Relaxed structures: NiCuAl4

In NiCuAl4, one Al atom in 16 (next to 3 Ni) was replaced by Si, Ge or Hg. All runs used one cell of 24 atoms, in which the atoms and the lattice relaxed.

NiCuAl4 (P3m1), relaxed in r2SCAN (VASP):
{"group": "P3m1", "cell": {"a": 2.763, "c": 12.512}, "sites": [["Al", "1a", 0, 0, 0.0243], ["Al", "1b", "1/3", "2/3", 0.3239], ["Al", "1b", "1/3", "2/3", 0.8379], ["Al", "1c", "2/3", "1/3", 0.6515], ["Cu", "1a", 0, 0, 0.4891], ["Ni", "1c", "2/3", "1/3", 0.1734]]}

NiCuAl4 (P3m1), relaxed in PBEsol (VASP):
{"group": "P3m1", "cell": {"a": 2.775, "c": 12.496}, "sites": [["Al", "1a", 0, 0, 0.3242], ["Al", "1a", 0, 0, 0.8378], ["Al", "1b", "1/3", "2/3", 0.0255], ["Al", "1c", "2/3", "1/3", 0.65], ["Cu", "1b", "1/3", "2/3", 0.4885], ["Ni", "1c", "2/3", "1/3", 0.1741]]}

Si substituting for Al (next to 3 Ni) in NiCuAl4 (P3m1), 1 in 16, relaxed in r2SCAN (VASP):
{"group": "P3m1", "cell": {"a": 5.507, "c": 12.5}, "sites": [["Al", "1b", "1/3", "2/3", 0.3469], ["Al", "1c", "2/3", "1/3", 0.1623], ["Al", "1c", "2/3", "1/3", 0.678], ["Al", "3d", 0.0011, 0.5005, 0.9764], ["Al", "3d", 0.1651, 0.3302, 0.1601], ["Al", "3d", 0.1668, 0.3336, 0.676], ["Al", "3d", 0.3329, 0.1664, 0.3482], ["Cu", "1a", 0, 0, 0.5115], ["Cu", "3d", 0.5002, 0.0004, 0.5111], ["Ni", "1b", "1/3", "2/3", 0.8271], ["Ni", "3d", 0.3278, 0.1639, 0.8291], ["Si", "1a", 0, 0, 0.9718]]}

Si substituting for Al (next to 3 Ni) in NiCuAl4 (P3m1), 1 in 16, relaxed in PBEsol (VASP):
{"group": "P3m1", "cell": {"a": 5.527, "c": 12.493}, "sites": [["Al", "1b", "1/3", "2/3", 0.3482], ["Al", "1c", "2/3", "1/3", 0.1623], ["Al", "1c", "2/3", "1/3", 0.6777], ["Al", "3d", 0.001, 0.5005, 0.9753], ["Al", "3d", 0.165, 0.33, 0.1602], ["Al", "3d", 0.1668, 0.3337, 0.6758], ["Al", "3d", 0.3329, 0.1664, 0.3496], ["Cu", "1a", 0, 0, 0.5122], ["Cu", "3d", 0.5002, 0.0004, 0.5117], ["Ni", "1b", "1/3", "2/3", 0.8266], ["Ni", "3d", 0.3278, 0.1639, 0.8283], ["Si", "1a", 0, 0, 0.97]]}

Ge substituting for Al (next to 3 Ni) in NiCuAl4 (P3m1), 1 in 16, relaxed in r2SCAN (VASP):
{"group": "P3m1", "cell": {"a": 5.525, "c": 12.545}, "sites": [["Al", "1b", "1/3", "2/3", 0.3486], ["Al", "1c", "2/3", "1/3", 0.1615], ["Al", "1c", "2/3", "1/3", 0.676], ["Al", "3d", 0.0006, 0.5003, 0.9756], ["Al", "3d", 0.1663, 0.3327, 0.163], ["Al", "3d", 0.167, 0.334, 0.6756], ["Al", "3d", 0.3332, 0.1666, 0.349], ["Cu", "1a", 0, 0, 0.5114], ["Cu", "3d", 0.5, 0.0001, 0.5112], ["Ge", "1a", 0, 0, 0.9741], ["Ni", "1b", "1/3", "2/3", 0.8273], ["Ni", "3d", 0.3339, 0.167, 0.8259]]}

Ge substituting for Al (next to 3 Ni) in NiCuAl4 (P3m1), 1 in 16, relaxed in PBEsol (VASP):
{"group": "P3m1", "cell": {"a": 5.544, "c": 12.54}, "sites": [["Al", "1b", "1/3", "2/3", 0.3499], ["Al", "1c", "2/3", "1/3", 0.1613], ["Al", "1c", "2/3", "1/3", 0.6757], ["Al", "3d", 0.0005, 0.5002, 0.9744], ["Al", "3d", 0.1661, 0.3323, 0.1631], ["Al", "3d", 0.167, 0.334, 0.6754], ["Al", "3d", 0.3332, 0.1666, 0.3506], ["Cu", "1a", 0, 0, 0.5122], ["Cu", "3d", 0.0002, 0.5001, 0.5119], ["Ge", "1a", 0, 0, 0.9724], ["Ni", "1b", "1/3", "2/3", 0.8267], ["Ni", "3d", 0.3338, 0.1669, 0.8252]]}

Hg substituting for Al (next to 3 Ni) in NiCuAl4 (P3m1), 1 in 16, relaxed in r2SCAN (VASP):
{"group": "P3m1", "cell": {"a": 5.557, "c": 12.636}, "sites": [["Al", "1b", "1/3", "2/3", 0.3542], ["Al", "1c", "2/3", "1/3", 0.1605], ["Al", "1c", "2/3", "1/3", 0.6744], ["Al", "3d", 0.1668, 0.3336, 0.6741], ["Al", "3d", 0.1711, 0.3422, 0.1693], ["Al", "3d", 0.3348, 0.1674, 0.3496], ["Al", "3d", 0.5001, 0.0002, 0.9703], ["Cu", "1a", 0, 0, 0.5093], ["Cu", "3d", 0.5007, 0.0014, 0.5115], ["Hg", "1a", 0, 0, 0.9911], ["Ni", "1b", "1/3", "2/3", 0.8241], ["Ni", "3d", 0.3389, 0.1694, 0.8206]]}

Hg substituting for Al (next to 3 Ni) in NiCuAl4 (P3m1), 1 in 16, relaxed in PBEsol (VASP):
{"group": "P3m1", "cell": {"a": 5.574, "c": 12.615}, "sites": [["Al", "1b", "1/3", "2/3", 0.3556], ["Al", "1c", "2/3", "1/3", 0.1603], ["Al", "1c", "2/3", "1/3", 0.6744], ["Al", "3d", 0.1667, 0.3333, 0.674], ["Al", "3d", 0.171, 0.3421, 0.1691], ["Al", "3d", 0.335, 0.1675, 0.3508], ["Al", "3d", 0.5, 0, 0.9691], ["Cu", "1a", 0, 0, 0.5099], ["Cu", "3d", 0.5009, 0.0019, 0.5122], ["Hg", "1a", 0, 0, 0.9903], ["Ni", "1b", "1/3", "2/3", 0.8232], ["Ni", "3d", 0.3382, 0.1691, 0.8203]]}
